Relaxed structures: FeSi2

In FeSi2, one Fe atom in 8 (site 1 of 2) was replaced by Mn, Ru or Ir. All runs used one cell of 24 atoms, in which the atoms and the lattice relaxed.

FeSi2 (Cmce), relaxed in PBEsol:
{"group": "Cmce", "cell": {"a": 9.782, "b": 7.708, "c": 7.746}, "sites": [["Fe", "8d", 0.2161, 0, 0], ["Fe", "8f", 0, 0.1922, 0.1874], ["Si", "16g", 0.1265, 0.0449, 0.7266], ["Si", "16g", 0.1284, 0.2263, 0.4498]]}

Mn substituting for Fe (site 1 of 2) in FeSi2 (Cmce), 1 in 8, spin-polarized, relaxed in PBEsol:
24
Lattice="4.893 -3.862 0.012 4.893 3.862 -0.012 0 -0.0243 7.7659" pbc="T T T"
Mn 2.06 0 0
Fe 7.682 0 0
Si 3.647 1.749 0.375
Si 6.149 1.729 0.396
Fe 4.912 -2.392 1.461
Si 3.649 -0.357 1.76
Si 6.133 -0.354 1.765
Si 1.23 -0.376 2.145
Si 8.55 -0.355 2.125
Fe 4.887 1.47 2.43
Si 3.64 -2.125 3.498
Si 6.152 -2.122 3.498
Fe 2.777 -0.012 3.883
Fe 7.012 -0.012 3.883
Si 3.64 2.101 4.268
Si 6.152 2.098 4.268
Fe 4.887 -1.494 5.336
Si 8.55 0.331 5.641
Si 1.23 0.351 5.621
Si 3.649 0.333 6.006
Si 6.133 0.33 6.001
Fe 4.912 2.368 6.305
Si 3.647 -1.773 7.391
Si 6.149 -1.753 7.37

Mn substituting for Fe (site 1 of 2) in FeSi2 (Cmce), 1 in 8, spin-polarized, relaxed in r2SCAN:
24
Lattice="4.9134 -3.862 0.0113 4.9134 3.862 -0.0113 0 -0.0228 7.7779" pbc="T T T"
Mn 2.075 0 0
Fe 7.707 0 0
Si 6.174 1.725 0.391
Si 3.673 1.756 0.366
Fe 4.93 -2.381 1.472
Si 3.666 -0.358 1.772
Si 6.161 -0.351 1.772
Si 1.234 -0.373 2.149
Si 8.582 -0.349 2.125
Fe 4.906 1.478 2.429
Si 3.656 -2.123 3.512
Si 6.174 -2.119 3.509
Fe 2.78 -0.011 3.889
Fe 7.048 -0.011 3.889
Si 3.656 2.1 4.266
Si 6.174 2.096 4.269
Fe 4.906 -1.501 5.349
Si 1.234 0.35 5.628
Si 8.582 0.326 5.653
Si 3.666 0.335 6.006
Si 6.161 0.328 6.006
Fe 4.93 2.358 6.306
Si 3.673 -1.779 7.411
Si 6.174 -1.748 7.387

Ru substituting for Fe (site 1 of 2) in FeSi2 (Cmce), 1 in 8, relaxed in PBEsol:
24
Lattice="4.9158 -3.8792 0.0107 4.9158 3.8792 -0.0107 0 -0.0216 7.8049" pbc="T T T"
Ru 2.097 0 0
Fe 7.706 0 0
Si 6.154 1.698 0.405
Si 3.68 1.787 0.397
Fe 4.92 -2.391 1.479
Si 3.694 -0.366 1.81
Si 6.163 -0.361 1.782
Si 8.587 -0.347 2.138
Si 1.224 -0.374 2.194
Fe 4.914 1.479 2.451
Si 3.653 -2.134 3.52
Si 6.181 -2.125 3.513
Fe 2.79 -0.011 3.902
Fe 7.048 -0.011 3.902
Si 3.653 2.112 4.285
Si 6.181 2.104 4.292
Fe 4.914 -1.501 5.354
Si 1.224 0.352 5.611
Si 8.587 0.325 5.667
Si 3.694 0.345 5.995
Si 6.163 0.339 6.023
Fe 4.92 2.37 6.326
Si 3.68 -1.808 7.408
Si 6.154 -1.72 7.4

Ru substituting for Fe (site 1 of 2) in FeSi2 (Cmce), 1 in 8, relaxed in r2SCAN:
24
Lattice="4.9332 -3.8782 0.0099 4.9332 3.8782 -0.0099 0 -0.0199 7.8164" pbc="T T T"
Ru 2.116 0 0
Fe 7.725 0 0
Si 6.171 1.701 0.4
Si 3.696 1.789 0.394
Fe 4.937 -2.384 1.485
Si 3.706 -0.364 1.817
Si 6.186 -0.356 1.788
Si 8.615 -0.343 2.137
Si 1.231 -0.367 2.192
Fe 4.931 1.487 2.451
Si 3.667 -2.131 3.53
Si 6.201 -2.123 3.525
Fe 2.793 -0.01 3.908
Fe 7.08 -0.01 3.908
Si 3.667 2.111 4.286
Si 6.201 2.103 4.291
Fe 4.931 -1.507 5.365
Si 1.231 0.347 5.624
Si 8.615 0.323 5.679
Si 3.706 0.344 5.999
Si 6.186 0.336 6.029
Fe 4.937 2.364 6.332
Si 3.696 -1.809 7.423
Si 6.171 -1.721 7.416

Ru substituting for Fe (site 1 of 2) in FeSi2 (Cmce), 1 in 8, relaxed in HSE06:
24
Lattice="4.914 -3.8535 0.0107 4.914 3.8535 -0.0107 0 -0.0214 7.789" pbc="T T T"
Ru 2.106 0 0
Fe 7.701 0 0
Si 6.146 1.691 0.407
Si 3.677 1.78 0.4
Fe 4.917 -2.37 1.459
Si 3.69 -0.359 1.811
Si 6.165 -0.351 1.783
Si 8.58 -0.336 2.127
Si 1.229 -0.362 2.185
Fe 4.912 1.476 2.465
Si 3.651 -2.115 3.51
Si 6.18 -2.109 3.505
Fe 2.79 -0.011 3.894
Fe 7.046 -0.011 3.894
Si 3.651 2.094 4.279
Si 6.18 2.088 4.284
Fe 4.912 -1.498 5.324
Si 1.229 0.341 5.604
Si 8.58 0.315 5.662
Si 3.69 0.337 5.978
Si 6.165 0.33 6.006
Fe 4.917 2.349 6.33
Si 3.677 -1.801 7.389
Si 6.146 -1.712 7.382

Ir substituting for Fe (site 1 of 2) in FeSi2 (Cmce), 1 in 8, spin-polarized, relaxed in PBEsol:
24
Lattice="4.9392 -3.8829 0.0227 4.9392 3.8829 -0.0227 0 -0.0457 7.8214" pbc="T T T"
Ir 2.111 0 0
Fe 7.723 0 0
Si 6.175 1.678 0.396
Si 3.708 1.815 0.387
Fe 4.95 -2.383 1.492
Si 3.724 -0.373 1.847
Si 6.201 -0.361 1.801
Si 8.622 -0.333 2.138
Si 1.218 -0.374 2.214
Fe 4.937 1.495 2.421
Si 6.209 -2.123 3.537
Si 3.668 -2.142 3.559
Fe 2.775 -0.023 3.911
Fe 7.105 -0.023 3.911
Si 3.668 2.096 4.262
Si 6.209 2.077 4.284
Fe 4.937 -1.541 5.401
Si 1.218 0.328 5.608
Si 8.622 0.288 5.684
Si 3.724 0.327 5.974
Si 6.201 0.315 6.021
Fe 4.95 2.337 6.329
Si 3.708 -1.861 7.434
Si 6.175 -1.724 7.425
